Relaxed structures: HfPb

In HfPb, every Pb atom was replaced by In or Sb. Each began in the structure of HfPb, and the atoms and the lattice relaxed within its symmetry.

HfPb (Pm-3m), unstable to distortion according to a learned potential, relaxed in PBEsol (Quantum ESPRESSO):
{"group": "Pm-3m", "cell": {"a": 3.571}, "sites": [["Hf", "1a", 0, 0, 0], ["Pb", "1b", 0.5, 0.5, 0.5]]}

HfIn (Pm-3m), unstable to distortion according to a learned potential, relaxed in PBEsol (Quantum ESPRESSO):
{"group": "Pm-3m", "cell": {"a": 3.487}, "sites": [["Hf", "1a", 0, 0, 0], ["In", "1b", 0.5, 0.5, 0.5]]}

HfSb (Pm-3m), unstable to distortion according to a learned potential, relaxed in PBEsol (Quantum ESPRESSO):
{"group": "Pm-3m", "cell": {"a": 3.503}, "sites": [["Hf", "1a", 0, 0, 0], ["Sb", "1b", 0.5, 0.5, 0.5]]}

HfSb (Pm-3m), held on the lattice of HfPb, relaxed in PBEsol (Quantum ESPRESSO):
{"group": "Pm-3m", "cell": {"a": 3.571}, "sites": [["Hf", "1a", 0, 0, 0], ["Sb", "1b", 0.5, 0.5, 0.5]]}
